Relaxed structures: SrV3O7

The amount of Fe in SrV3O7 was varied, by putting it in place of one V atom (10-fold site) in cells of 44 and 22 atoms. In each cell the atoms and the lattice relaxed.

SrV3O7 (Pmmn), spin-polarized, relaxed in HSE06:
{"group": "Pmmn", "origin": 2, "cell": {"a": 5.278, "b": 10.385, "c": 5.615}, "sites": [["O", "2b", 0.25, 0.75, 0.1375], ["O", "4e", 0.25, 0.0585, 0.893], ["O", "8g", 0.0137, 0.6191, 0.5468], ["Sr", "2a", 0.25, 0.25, 0.1462], ["V", "2b", 0.25, 0.75, 0.4227], ["V", "4e", 0.25, 0.02, 0.6169]]}

Fe substituting for V (10-fold site) in SrV3O7 (Pmmn), 8.33% Fe, spin-polarized, relaxed in HSE06:
44
Lattice="-5.2946 -0.0043 5.6707 5.2946 -0.0043 5.6707 0 10.3458 -0.0087" pbc="T T T"
O 0.037 1.961 0.616
O 0.024 8.41 0.63
V -0.007 2.375 2.159
V 0 7.977 2.172
O 1.204 3.829 2.544
O -1.248 6.54 2.529
O -1.26 3.806 2.556
O 1.249 6.545 2.565
O 1.382 1.246 3.038
O -1.392 1.344 3.096
O -1.391 8.989 3.112
O 1.427 9.021 3.096
V -0.021 5.17 3.249
V -2.647 2.791 3.477
Fe 2.647 2.876 3.531
V -2.647 7.534 3.471
V 2.647 7.541 3.487
Sr 0.025 0.009 4.837
O -0.043 5.187 4.849
O -2.647 3.179 5.031
O -2.647 7.116 5.017
O 2.647 7.156 5.035
O 2.647 3.184 5.209
O -0.037 1.956 6.287
O -0.024 8.406 6.3
Sr -2.647 5.14 6.493
Sr 2.647 5.118 6.45
O 2.647 10.303 6.465
O -2.647 0.006 6.597
V 0.007 2.371 7.83
V 0 7.973 7.842
V 2.647 10.332 8.065
V -2.647 0.048 8.174
O -1.204 3.825 8.214
O 1.26 3.802 8.227
O -1.249 6.54 8.236
O 1.248 6.536 8.2
O -1.382 1.242 8.708
O 1.392 1.339 8.767
O -1.427 9.016 8.766
O 1.391 8.985 8.783
V 0.021 5.166 8.919
Sr -0.025 0.004 10.507
O 0.043 5.183 10.519

Fe substituting for V (10-fold site) in SrV3O7 (Pmmn), 8.33% Fe, spin-polarized, relaxed in PBEsol:
44
Lattice="-5.2467 -0.0138 5.4221 5.2467 -0.0138 5.4221 0 10.3986 -0.0261" pbc="T T T"
O 0.058 2.083 0.495
O 0.014 8.362 0.47
V 0.005 7.993 2.045
V 0.022 2.412 2.072
O -1.243 3.833 2.49
O 1.191 3.879 2.46
O -1.236 6.559 2.454
O 1.235 6.557 2.475
O -1.383 1.344 2.901
O 1.325 1.268 2.876
O -1.387 9.04 2.92
O 1.4 9.039 2.917
V -0.015 5.198 3.168
V -2.623 2.779 3.329
V -2.623 7.592 3.332
V 2.623 7.593 3.342
Fe 2.623 2.814 3.382
Sr 0.016 0.006 4.641
O -0.009 5.202 4.795
O -2.623 3.097 4.911
O -2.623 7.224 4.907
O 2.623 7.255 4.919
O 2.623 3.084 5.065
O -0.058 2.069 5.917
O -0.014 8.348 5.892
O 2.623 10.34 5.998
O -2.623 -0.013 6.079
Sr 2.623 5.127 6.135
Sr -2.623 5.156 6.2
V -0.022 2.398 7.494
V -0.005 7.98 7.467
V 2.623 10.368 7.621
V -2.623 0.018 7.697
O 1.243 3.819 7.912
O -1.191 3.865 7.882
O -1.235 6.543 7.897
O 1.236 6.545 7.876
O -1.325 1.254 8.298
O 1.383 1.33 8.323
O -1.4 9.025 8.339
O 1.387 9.026 8.342
V 0.015 5.184 8.59
Sr -0.016 -0.008 10.063
O 0.009 5.189 10.217

Fe substituting for V (10-fold site) in SrV3O7 (Pmmn), 8.33% Fe, spin-polarized, relaxed in r2SCAN:
44
Lattice="-5.2766 -0.0092 5.4271 5.2766 -0.0092 5.4271 0 10.4395 -0.0172" pbc="T T T"
O 0.054 2.103 0.489
O 0.009 8.369 0.466
V 0.005 8.012 2.04
V 0.015 2.427 2.063
O -1.246 3.846 2.501
O 1.204 3.883 2.488
O -1.244 6.584 2.475
O 1.245 6.582 2.495
O -1.387 1.349 2.893
O 1.349 1.288 2.872
O -1.391 9.08 2.914
O 1.407 9.086 2.906
V -0.016 5.22 3.194
V -2.638 2.782 3.348
Fe 2.638 2.828 3.394
V -2.638 7.636 3.355
V 2.638 7.638 3.362
Sr 0.014 0.004 4.639
O -0.025 5.229 4.818
O -2.638 3.098 4.929
O -2.638 7.285 4.931
O 2.638 7.312 4.938
O 2.638 3.102 5.082
O -0.054 2.094 5.916
O -0.009 8.36 5.893
O 2.638 10.388 6
O -2.638 -0.008 6.077
Sr -2.638 5.189 6.207
Sr 2.638 5.165 6.163
V -0.015 2.417 7.49
V -0.005 8.003 7.467
V 2.638 10.414 7.621
V -2.638 0.02 7.691
O 1.246 3.837 7.929
O -1.204 3.874 7.915
O -1.245 6.573 7.922
O 1.244 6.575 7.902
O -1.349 1.278 8.299
O 1.387 1.34 8.32
O -1.407 9.077 8.334
O 1.391 9.071 8.341
V 0.016 5.21 8.621
Sr -0.014 -0.005 10.066
O 0.025 5.22 10.245

Fe substituting for V (10-fold site) in SrV3O7 (Pmmn), 16.7% Fe, spin-polarized, relaxed in HSE06:
22
Lattice="-5.2833 0 0 0 0.0035 -5.6607 0 -10.354 0.0066" pbc="T T T"
O 0 -1.946 -5.045
O 0 -8.356 -4.938
Sr -2.642 -5.216 -4.88
O -2.642 -0.039 -4.896
V 0 -2.374 -3.5
V 0 -7.99 -3.405
V -2.642 -0.01 -3.3
O -4.095 -6.543 -3.103
O -1.189 -6.543 -3.103
O -4.036 -3.81 -3.11
O -1.247 -3.81 -3.11
O -3.956 -9.019 -2.637
O -1.327 -9.019 -2.637
O -3.889 -1.339 -2.573
O -1.394 -1.339 -2.573
V 0 -5.163 -2.398
V -2.642 -2.799 -2.187
Fe -2.642 -7.499 -2.107
O 0 -5.14 -0.798
Sr 0 -0.007 -0.839
O -2.642 -3.191 -0.638
O -2.642 -7.174 -0.43

Fe substituting for V (10-fold site) in SrV3O7 (Pmmn), 16.7% Fe, spin-polarized, relaxed in PBEsol:
22
Lattice="-5.2457 0 0 0 0.0156 -5.405 0 -10.4109 0.0289" pbc="T T T"
O 0 -8.258 -4.86
O 0 -2.003 -4.891
O -2.623 -0.035 -4.78
Sr -2.623 -5.304 -4.668
V 0 -7.968 -3.284
V 0 -2.366 -3.319
V -2.623 -10.368 -3.134
O -4.035 -6.508 -2.904
O -1.211 -6.508 -2.904
O -4.017 -3.824 -2.927
O -1.229 -3.824 -2.927
O -3.924 -9.119 -2.534
O -1.322 -9.119 -2.534
O -3.849 -1.348 -2.463
O -1.397 -1.348 -2.463
V 0 -5.206 -2.243
V -2.623 -2.812 -2.085
Fe -2.623 -7.602 -2.012
Sr 0 -10.343 -0.738
O 0 -5.175 -0.618
O -2.623 -3.169 -0.515
O -2.623 -7.351 -0.318

Fe substituting for V (10-fold site) in SrV3O7 (Pmmn), 16.7% Fe, spin-polarized, relaxed in r2SCAN:
22
Lattice="-5.2833 0 0 0 0.0082 -5.45 0 -10.4074 0.0149" pbc="T T T"
O 0 -2.042 -4.97
O 0 -8.291 -4.889
O -2.642 -0.037 -4.847
Sr -2.642 -5.248 -4.683
V 0 -2.409 -3.395
V 0 -7.997 -3.319
V -2.642 -10.4 -3.217
O -4.087 -6.555 -2.929
O -1.196 -6.555 -2.929
O -4.037 -3.833 -2.945
O -1.246 -3.833 -2.945
O -3.945 -9.083 -2.588
O -1.338 -9.083 -2.588
O -3.884 -1.333 -2.517
O -1.399 -1.333 -2.517
V 0 -5.187 -2.224
V -2.642 -2.784 -2.067
Fe -2.642 -7.573 -2.013
Sr 0 -10.394 -0.786
O 0 -5.174 -0.601
O -2.642 -3.128 -0.493
O -2.642 -7.322 -0.318
